Relaxed structures: GeSi9

One point defect at a time was put into GeSi9: Si vacancy (site 2 of 3); Si-on-Ge antisite. The perfect cell has 40 atoms. Its lattice was held, and the atoms relaxed.

A neutral Si vacancy (site 2 of 3) in GeSi9 (I-4), 40-atom cell, relaxed in r2SCAN (VASP):
39
Lattice="-8.6322 0 5.4597 -8.6322 0 -5.4597 0 -8.6322 5.4597" pbc="T T T"
Si -11.236 -3.594 -1.535
Si -7.772 -1.719 -1.383
Si -7.831 -6.063 -0.062
Si -9.537 -2.638 -0.11
Si -6.042 -0.812 -0.056
Si -14.681 -0.853 0.061
Si -4.435 -4.481 0.277
Si -6.935 -7.72 1.347
Si -12.084 -6.035 1.368
Ge -8.668 -4.316 1.377
Si -13.788 -2.61 1.363
Si -5.19 -2.522 1.38
Si -10.341 -0.941 1.378
Si -1.739 -0.85 1.364
Si -5.127 -6.623 2.415
Si -1.81 -5.455 2.457
Si -8.646 -8.613 2.74
Si -6.911 -3.385 2.749
Si -8.604 -0.057 2.723
Si -13.799 -6.877 2.758
Si -10.406 -5.199 2.809
Si -15.5 -3.452 2.76
Si -12.079 -1.8 2.773
Si -3.433 -1.703 2.768
Ge -4.314 -8.498 3.929
Si -0.897 -6.951 4.026
Si -5.998 -5.144 4.022
Si -14.684 -5.175 4.146
Si -7.769 -1.718 4.142
Si -9.486 -6.917 4.159
Ge -12.86 -8.52 4.264
Si -11.314 -3.563 4.26
Si -2.594 -7.754 5.447
Si -7.681 -6.066 5.397
Si -4.289 -4.321 5.42
Si -9.527 -2.589 5.47
Si -11.083 -7.58 5.787
Si -6.878 -7.769 6.834
Ge -8.605 -4.359 6.805

A neutral Si vacancy (site 2 of 3) in GeSi9 (I-4), 40-atom cell, relaxed in PBEsol (GPAW):
39
Lattice="-8.6372 0 5.4629 -8.6372 0 -5.4629 0 -8.6372 5.4629" pbc="T T T"
Si -7.777 -1.718 -1.384
Si -7.847 -6.061 -0.075
Si -9.558 -2.64 -0.126
Si -6.034 -0.81 -0.069
Si -14.694 -0.846 0.073
Si -4.419 -4.544 0.352
Si -6.932 -7.701 1.353
Si -12.091 -6.037 1.368
Ge -8.679 -4.31 1.381
Si -13.797 -2.617 1.363
Si -5.178 -2.522 1.376
Si -10.363 -0.945 1.377
Si -1.735 -0.845 1.364
Si -5.059 -6.572 2.328
Si -1.874 -5.504 2.389
Si -6.908 -3.378 2.749
Si -8.614 -0.063 2.718
Si -8.65 -8.605 2.75
Si -13.806 -6.878 2.766
Si -10.417 -5.205 2.826
Si -15.505 -3.461 2.773
Si -12.089 -1.817 2.792
Si -3.429 -1.695 2.782
Ge -4.319 -8.478 3.897
Si -2.604 -3.618 3.896
Si -0.913 -6.947 4.004
Si -5.982 -5.158 3.995
Si -9.513 -6.929 4.188
Si -14.675 -5.173 4.171
Si -7.775 -1.717 4.151
Ge -12.857 -8.509 4.292
Si -11.335 -3.586 4.294
Si -2.597 -7.757 5.443
Si -7.67 -6.081 5.382
Si -4.288 -4.324 5.414
Si -9.533 -2.598 5.48
Si -11.117 -7.53 5.868
Si -6.877 -7.78 6.838
Ge -8.611 -4.384 6.814

A neutral Si-on-Ge antisite in GeSi9 (I-4), 40-atom cell, relaxed in r2SCAN (VASP):
{"group": "I-4", "cell": {"a": 12.208, "c": 10.919}, "sites": [["Ge", "2b", 0, 0, 0.5], ["Ge", "2c", 0, 0.5, 0.25], ["Ge", "2d", 0, 0.5, 0.75], ["Si", "2a", 0, 0, 0], ["Si", "8g", 0.0499, 0.1498, 0.8749], ["Si", "8g", 0.0503, 0.652, 0.1226], ["Si", "8g", 0.0506, 0.1521, 0.3727], ["Si", "8g", 0.0509, 0.6522, 0.6232], ["Si", "8g", 0.1001, 0.8, 0.2492], ["Si", "8g", 0.1002, 0.2997, 0.5], ["Si", "8g", 0.1003, 0.7999, 0.7505], ["Si", "8g", 0.1008, 0.2991, 0], ["Si", "8g", 0.2495, 0.2498, 0.6255]]}

A neutral Si-on-Ge antisite in GeSi9 (I-4), 40-atom cell, relaxed in PBEsol (GPAW):
{"group": "I-4", "cell": {"a": 12.215, "c": 10.926}, "sites": [["Ge", "2b", 0, 0, 0.5], ["Ge", "2c", 0, 0.5, 0.25], ["Ge", "2d", 0, 0.5, 0.75], ["Si", "2a", 0, 0, 0], ["Si", "8g", 0.0499, 0.1498, 0.8749], ["Si", "8g", 0.0502, 0.6522, 0.1223], ["Si", "8g", 0.0507, 0.1523, 0.3725], ["Si", "8g", 0.051, 0.6524, 0.623], ["Si", "8g", 0.1001, 0.8, 0.2491], ["Si", "8g", 0.1002, 0.2997, 0.5001], ["Si", "8g", 0.1003, 0.7999, 0.7507], ["Si", "8g", 0.101, 0.2989, 0], ["Si", "8g", 0.2494, 0.2498, 0.6256]]}
